Relaxed structures: Cd3AsI3

In Cd3AsI3, one As atom in 4 was replaced by Ge or Sn. All runs used one cell of 28 atoms, in which the atoms and the lattice relaxed.

Cd3AsI3 (Pm), relaxed in r2SCAN:
{"group": "Pm", "cell": {"a": 7.46, "b": 4.56, "c": 7.839, "beta": 90.15}, "sites": [["As", "1a", 0.8738, 0, 0.695], ["Cd", "1a", 0.0067, 0, 0.9961], ["Cd", "1a", 0.5331, 0, 0.74], ["Cd", "1b", 0.9676, 0.5, 0.5731], ["I", "1a", 0.3779, 0, 0.0679], ["I", "1b", 0.3708, 0.5, 0.5539], ["I", "1b", 0.8745, 0.5, 0.201]]}

Cd3AsI3 (Pm), relaxed in PBEsol:
{"group": "Pm", "cell": {"a": 7.358, "b": 4.509, "c": 7.725, "beta": 90.29}, "sites": [["As", "1a", 0.8735, 0, 0.6942], ["Cd", "1a", 0.0075, 0, 0.9982], ["Cd", "1a", 0.5303, 0, 0.7408], ["Cd", "1b", 0.9705, 0.5, 0.5706], ["I", "1a", 0.3797, 0, 0.072], ["I", "1b", 0.3717, 0.5, 0.5509], ["I", "1b", 0.871, 0.5, 0.2004]]}

Ge substituting for As in Cd3AsI3 (Pm), 1 in 4, spin-polarized, relaxed in r2SCAN:
28
Lattice="-7.5973 0 7.9446 7.4971 0 8.0372 -7.5472 8.8532 -0.0463" pbc="T T T"
Cd 0.033 0 0.049
Cd -3.536 4.52 2.08
As -1.002 0 2.385
Cd -7.833 6.57 3.317
Cd -0.286 2.284 3.364
I -4.705 2.225 3.576
I -4.857 6.645 3.582
I -8.531 6.639 6.213
I -0.984 2.214 6.259
I -0.991 6.597 6.396
I -4.819 0 7.434
I 2.854 0 7.452
I -4.759 4.436 7.504
I 2.788 4.417 7.551
Cd 0.061 0 7.984
Cd 0.002 4.322 8.025
Cd -7.545 4.531 7.979
Cd -3.619 0 10.016
Cd 3.956 0 10.037
Cd -3.587 4.334 10.071
Ge -1.077 0 10.268
As -8.577 4.579 10.327
As -1.03 4.275 10.373
Cd -7.739 6.763 11.506
Cd -0.191 2.09 11.552
I -4.907 2.209 11.573
I -4.755 6.629 11.567
I -1.041 2.256 14.387

Ge substituting for As in Cd3AsI3 (Pm), 1 in 4, spin-polarized, relaxed in PBEsol (doubtful):
28
Lattice="-7.4914 0 7.8371 7.4228 0 7.9574 -7.4571 8.7062 -0.0602" pbc="T T T"
Cd -3.511 4.434 2.046
As -0.994 0 2.345
Cd -0.249 2.245 3.349
Cd -7.706 6.461 3.289
I -4.639 2.189 3.562
I -4.787 6.536 3.566
I -8.433 6.532 6.123
I -0.976 2.174 6.183
I -0.988 6.485 6.309
I -4.737 0 7.321
I 2.86 0 7.351
I 2.781 4.341 7.449
I -4.676 4.366 7.389
Cd -7.459 0 7.857
Cd 0.099 0 7.881
Cd 0.023 4.262 7.913
Cd -7.434 4.444 7.852
Cd -3.581 0 9.892
Cd 3.899 0 9.933
Cd -3.546 4.272 9.943
Ge -1.053 0 10.138
As -1.003 4.203 10.246
As -8.46 4.503 10.186
Cd -0.151 2.039 11.419
Cd -7.608 6.667 11.359
I -4.821 2.17 11.463
I -4.674 6.518 11.459
I -1.023 2.221 14.206

Sn substituting for As in Cd3AsI3 (Pm), 1 in 4, spin-polarized, relaxed in r2SCAN:
28
Lattice="-7.6457 0 7.9768 7.5507 0 8.0755 -7.5982 8.9353 -0.0494" pbc="T T T"
Cd -0.007 0 0.058
Cd -3.555 4.589 2.093
As -1.038 0 2.397
Cd -0.332 2.299 3.343
Cd -7.93 6.636 3.293
I -4.703 2.258 3.572
I -4.945 6.694 3.557
I -8.543 6.688 6.215
I -0.945 2.247 6.264
I -0.99 6.619 6.479
I -4.921 0 7.423
I 2.959 0 7.442
I 2.805 4.445 7.607
I -4.793 4.49 7.557
Cd 0.153 0 7.92
Cd -7.579 4.61 8.037
Cd 0.019 4.326 8.086
Cd -3.754 0 10.022
Cd 3.974 0 10.064
Cd -3.603 4.347 10.119
Sn -1.06 0 10.345
As -1.043 4.322 10.422
As -8.641 4.614 10.373
I -4.992 2.241 11.583
I -4.75 6.677 11.599
Cd -0.132 2.232 11.706
Cd -7.731 6.703 11.657
I -1.037 2.316 14.505

Sn substituting for As in Cd3AsI3 (Pm), 1 in 4, spin-polarized, relaxed in PBEsol (doubtful):
28
Lattice="-7.5432 0 7.8793 7.4843 0 8.0103 -7.5138 8.7669 -0.0655" pbc="T T T"
Cd -0.009 0 0.036
Cd -3.53 4.5 2.061
As -1.028 0 2.366
Cd -0.303 2.271 3.32
Cd -7.817 6.496 3.255
I -4.886 6.571 3.545
I -4.634 2.216 3.564
I -8.445 6.565 6.124
I -0.932 2.202 6.189
I -0.979 6.491 6.404
I -4.842 0 7.328
I 2.967 0 7.361
I -4.711 4.411 7.46
I 2.803 4.356 7.525
Cd 0.19 0 7.813
Cd -7.47 4.519 7.924
Cd 0.044 4.247 7.99
Cd -3.728 0 9.916
Cd 3.929 0 9.976
Cd -3.56 4.267 10.006
Sn -1.046 0 10.204
As -8.528 4.558 10.245
As -1.014 4.209 10.311
I -4.915 2.196 11.49
Cd -7.594 6.62 11.535
I -4.664 6.551 11.509
Cd -0.08 2.147 11.6
I -1.009 2.276 14.349
